Relaxed structures: SrCaLa2Ag2Te6

In SrCaLa2Ag2Te6, every Te atom was replaced by S or Se. Each began in the structure of SrCaLa2Ag2Te6, and the atoms and the lattice relaxed within its symmetry.

SrCaLa2Ag2Te6 (Pm), relaxed in HSE06 (VASP):
{"group": "Pm", "cell": {"a": 9.222, "b": 4.399, "c": 9.898, "beta": 101.87}, "sites": [["Ag", "1a", 0.924, 0, 0.9209], ["Ag", "1b", 0.0855, 0.5, 0.0825], ["Ca", "1a", 0.3318, 0, 0.3289], ["La", "1a", 0.82, 0, 0.2657], ["La", "1b", 0.1788, 0.5, 0.739], ["Sr", "1b", 0.6627, 0.5, 0.6693], ["Te", "1a", 0.2465, 0, 0.9974], ["Te", "1a", 0.3994, 0, 0.6545], ["Te", "1a", 0.9184, 0, 0.6311], ["Te", "1b", 0.0869, 0.5, 0.3695], ["Te", "1b", 0.5829, 0.5, 0.3318], ["Te", "1b", 0.7631, 0.5, 0.0093]]}

SrCaLa2Ag2S6 (Pm), relaxed in PBEsol (VASP):
{"group": "Pm", "cell": {"a": 8.296, "b": 3.969, "c": 8.751, "beta": 101.49}, "sites": [["Ag", "1a", 0.9114, 0, 0.9156], ["Ag", "1b", 0.1029, 0.5, 0.0905], ["Ca", "1a", 0.3382, 0, 0.3286], ["La", "1a", 0.8207, 0, 0.276], ["La", "1b", 0.1759, 0.5, 0.7251], ["S", "1a", 0.2406, 0, 0.9876], ["S", "1a", 0.3974, 0, 0.6509], ["S", "1a", 0.9117, 0, 0.6296], ["S", "1b", 0.0916, 0.5, 0.3708], ["S", "1b", 0.5836, 0.5, 0.3347], ["S", "1b", 0.7698, 0.5, 0.0185], ["Sr", "1b", 0.6563, 0.5, 0.6721]]}

SrCaLa2Ag2S6 (Pm), relaxed in r2SCAN (VASP):
{"group": "Pm", "cell": {"a": 8.41, "b": 4.019, "c": 8.89, "beta": 102.02}, "sites": [["Ag", "1a", 0.9111, 0, 0.918], ["Ag", "1b", 0.1039, 0.5, 0.0885], ["Ca", "1a", 0.3372, 0, 0.3281], ["La", "1a", 0.8171, 0, 0.2764], ["La", "1b", 0.179, 0.5, 0.7236], ["S", "1a", 0.2415, 0, 0.9876], ["S", "1a", 0.3991, 0, 0.65], ["S", "1a", 0.9125, 0, 0.6317], ["S", "1b", 0.0908, 0.5, 0.3683], ["S", "1b", 0.5822, 0.5, 0.3364], ["S", "1b", 0.7682, 0.5, 0.0186], ["Sr", "1b", 0.6575, 0.5, 0.6729]]}

SrCaLa2Ag2Se6 (Pm), relaxed in PBEsol (VASP):
{"group": "Pm", "cell": {"a": 8.543, "b": 4.11, "c": 9.128, "beta": 101.83}, "sites": [["Ag", "1a", 0.9174, 0, 0.9174], ["Ag", "1b", 0.0934, 0.5, 0.0871], ["Ca", "1a", 0.3334, 0, 0.3297], ["La", "1a", 0.8195, 0, 0.27], ["La", "1b", 0.1788, 0.5, 0.7336], ["Se", "1a", 0.2482, 0, 0.9944], ["Se", "1a", 0.4002, 0, 0.6546], ["Se", "1a", 0.9164, 0, 0.6288], ["Se", "1b", 0.0887, 0.5, 0.3719], ["Se", "1b", 0.5811, 0.5, 0.3309], ["Se", "1b", 0.7619, 0.5, 0.0127], ["Sr", "1b", 0.6609, 0.5, 0.669]]}

SrCaLa2Ag2Se6 (Pm), relaxed in r2SCAN (VASP):
{"group": "Pm", "cell": {"a": 8.676, "b": 4.161, "c": 9.271, "beta": 102.25}, "sites": [["Ag", "1a", 0.9169, 0, 0.9203], ["Ag", "1b", 0.0944, 0.5, 0.0842], ["Ca", "1a", 0.3334, 0, 0.3287], ["La", "1a", 0.8165, 0, 0.2718], ["La", "1b", 0.1812, 0.5, 0.7305], ["Se", "1a", 0.2479, 0, 0.993], ["Se", "1a", 0.4012, 0, 0.6527], ["Se", "1a", 0.9161, 0, 0.6317], ["Se", "1b", 0.0887, 0.5, 0.3684], ["Se", "1b", 0.5808, 0.5, 0.334], ["Se", "1b", 0.7614, 0.5, 0.0138], ["Sr", "1b", 0.6614, 0.5, 0.6709]]}

SrCaLa2Ag2Se6 (Pm), held on the lattice of SrCaLa2Ag2Te6, relaxed in HSE06 (VASP):
{"group": "Pm", "cell": {"a": 9.223, "b": 4.399, "c": 9.894, "beta": 101.91}, "sites": [["Ag", "1a", 0.9185, 0, 0.925], ["Ag", "1b", 0.0924, 0.5, 0.079], ["Ca", "1a", 0.3348, 0, 0.3365], ["La", "1a", 0.8239, 0, 0.2725], ["La", "1b", 0.1718, 0.5, 0.7256], ["Se", "1a", 0.224, 0, 0.9783], ["Se", "1a", 0.3886, 0, 0.6454], ["Se", "1a", 0.9173, 0, 0.6416], ["Se", "1b", 0.0875, 0.5, 0.3578], ["Se", "1b", 0.5999, 0.5, 0.3452], ["Se", "1b", 0.7815, 0.5, 0.0236], ["Sr", "1b", 0.6597, 0.5, 0.6696]]}

SrCaLa2Ag2Se6 (Pm), held on the lattice of SrCaLa2Ag2Te6, relaxed in PBEsol (VASP):
{"group": "Pm", "cell": {"a": 9.057, "b": 4.345, "c": 9.736, "beta": 101.8}, "sites": [["Ag", "1a", 0.9206, 0, 0.9245], ["Ag", "1b", 0.0889, 0.5, 0.0791], ["Ca", "1a", 0.3341, 0, 0.331], ["La", "1a", 0.8257, 0, 0.2674], ["La", "1b", 0.172, 0.5, 0.7325], ["Se", "1a", 0.2289, 0, 0.9885], ["Se", "1a", 0.3867, 0, 0.647], ["Se", "1a", 0.919, 0, 0.6444], ["Se", "1b", 0.0863, 0.5, 0.3568], ["Se", "1b", 0.6, 0.5, 0.3417], ["Se", "1b", 0.7784, 0.5, 0.0171], ["Sr", "1b", 0.6595, 0.5, 0.6702]]}

SrCaLa2Ag2Se6 (Pm), held on the lattice of SrCaLa2Ag2Te6, relaxed in r2SCAN (VASP):
{"group": "Pm", "cell": {"a": 9.234, "b": 4.409, "c": 9.927, "beta": 102.0}, "sites": [["Ag", "1a", 0.9214, 0, 0.9274], ["Ag", "1b", 0.0883, 0.5, 0.076], ["Ca", "1a", 0.3329, 0, 0.3328], ["La", "1a", 0.8227, 0, 0.2687], ["La", "1b", 0.174, 0.5, 0.7294], ["Se", "1a", 0.2276, 0, 0.986], ["Se", "1a", 0.3884, 0, 0.6457], ["Se", "1a", 0.9195, 0, 0.6463], ["Se", "1b", 0.0866, 0.5, 0.3542], ["Se", "1b", 0.5997, 0.5, 0.3443], ["Se", "1b", 0.7783, 0.5, 0.0188], ["Sr", "1b", 0.6607, 0.5, 0.6704]]}
